Computed properties of MnRuBi2P2 (Pm)

MnRuBi2P2 was built from MnRuAs4 (P2/m) by replacing As by P, then replacing 50% of the P by Bi in an ordered pattern.

Structure relaxed by r2SCAN in the program VASP. Also run on that structure: the hybrid HSE06 (VASP) and PBEsol+SOC (VASP). Relaxed separately: PBEsol (VASP).

Computing times, on virtual CPUs of a shared Intel Xeon server
Method | k-points | One run
r2SCAN (VASP) | 7×12×6 | not given
r2SCAN (GPAW) | 7×12×6 | 5.6 min on 8 CPUs
PBEsol (VASP) | 7×12×6 | not given
PBEsol+SOC (VASP) | 7×12×6 | not given
SCAN (VASP) | 7×12×6 | not given
v2-sregTM (VASP) | 7×12×6 | not given
HSE06 (VASP) | 6×10×6 | not given
PBEsol+DMFT (w2dynamics) | 10×6×6 | not given
One run is the wall time to compute the 6-atom cell from scratch, at fixed geometry with those k-points, plus any analysis of its bands, orbitals and charges, which differs between methods. HSE06 (VASP) takes its exact exchange from every second k-point along each axis. DMFT's k-points and times are for primitive cells, which can have fewer atoms, and one run covers its bands and all the iterations of its loop.

r2SCAN tends to overstate a metal's moments. The formation energy's elemental references include antiferromagnetic fcc Mn and orthorhombic P. HSE06 tends to make a metal's bands too wide and its moments too large, so a GGA is often nearer to measurement. The density of states is a broadened average over interpolated bands, and can be 20% or more from the value at the Fermi level itself. The spins were started parallel, and another order may lie lower.

The crystal is monoclinic (Pm). Its primitive cell in extended XYZ format, in Å:
6
Lattice="5.5707 0 0.0213 0 3.365 0 -0.0258 0 6.4742" pbc="T T T"
Mn 5.186 0 0.102
Bi 0.982 0 4.091
Bi 1.848 1.682 0.827
P 4.464 0 2.443
P 3.856 1.682 5.508
Ru 3.098 1.682 3.289

Property | r2SCAN | HSE06 | PBEsol | PBEsol+SOC
Formation energy (eV/atom) | −0.136 | n/a | −0.123 | n/a
Spin moment per atom (μB) | 0.58 | 0.61 | 0.13 | 0.46
Volume per atom (Å³) | 20.23 | n/a | 18.17 | n/a
Density of states within 0.4 eV of E_F (states/eV per atom) | 0.37 | 0.21 | 0.56 | 0.60

It has no band gap in r2SCAN, and the states at the Fermi level are mainly Ru d and Mn d. It has none in HSE06 either. Dynamical mean-field theory (PBEsol+DMFT in w2dynamics; U = 6 eV and J = 0.76 eV on Mn d; U = 4.7 eV and J = 0.62 eV on Ru d; a static U of 2 eV on P p) describes the paramagnet at 600 K. Such results depend on U and J, and some true Mott insulators stay metals. The paramagnet is a bad metal, in which d electrons of Mn scatter too strongly to form quasiparticles, so it has no mass enhancement. It has unscreened d moments of up to 3.0 μB.

At 0 K, the machine-learned potential MACE-MPA-0 finds no imaginary vibration in a supercell of 12 atoms.